Computed properties of ScTi7As8 (Cm)

This crystal was built from ScAs (P63/mmc) by replacing 87.5% of the Sc by Ti in an ordered pattern.

VASP relaxed the cell in r2SCAN, with PBE PAW potentials (Sc_sv, Ti_sv, As), a 450 eV cutoff, Gaussian smearing of 0.1 eV. A copy was also relaxed with PBEsol (Quantum ESPRESSO) and the machine-learned potential PET-MAD-S 1.6.

Computing times, on virtual CPUs of a shared Intel Xeon server
Method | k-points | One run
r2SCAN (VASP) | 7×7×7 | not given
PBEsol (Quantum ESPRESSO) | 7×7×7 | 16 min on 16 CPUs
PET-MAD-S 1.6 | n/a | under 1 s on 1 CPU
One run is the wall time to compute the 16-atom cell from scratch, at fixed geometry with those k-points, plus any analysis of its bands, orbitals and charges, which differs between methods.

The density of states is a broadened average over interpolated bands, and can be 20% or more from the value at the Fermi level itself.

The crystal is monoclinic, Cm (No. 8), with a = 25.168 Å, b = 3.663 Å, c = 6.346 Å, β = 104.6°. Its sites are Ti 2a (0.3075, 0, 0.641), 2a (0.8074, 0, 0.140), 2a (0.6913, 0, 0.357), 2a (0.1911, 0, 0.859), 2a (0.5605, 0, 0.225), 2a (0.0620, 0, 0.731), 2a (0.4410, 0, 0.775); Sc 2a (0.9398, 0, 0.274); As 2a (0.0017, 0, 0.997), 2a (0.5032, 0, 0.509), 2a (0.2494, 0, 0.249), 2a (0.7488, 0, 0.749), 2a (0.1259, 0, 0.458), 2a (0.6262, 0, 0.961), 2a (0.8728, 0, 0.546), 2a (0.3713, 0, 0.032).

Formation energy (eV/atom): r2SCAN gives −1.124, PBEsol gives −1.026, PET-MAD-S 1.6 gives −1.123
Volume per atom (Å³): r2SCAN gives 17.70, PBEsol gives 17.18, PET-MAD-S 1.6 gives 17.71
Bulk modulus (GPa): PET-MAD-S 1.6 gives 107
Density of states within 0.4 eV of E_F (states/eV per atom): r2SCAN gives 0.52, PBEsol gives 0.50

It has no band gap in r2SCAN, and the states at the Fermi level are mainly Ti d.

At 0 K, PET-MAD-S 1.6 finds no imaginary vibration in a supercell of 64 atoms. Its r2SCAN energy of mixing from ScAs and TiAs in the P63/mmc structure is +13 meV/atom.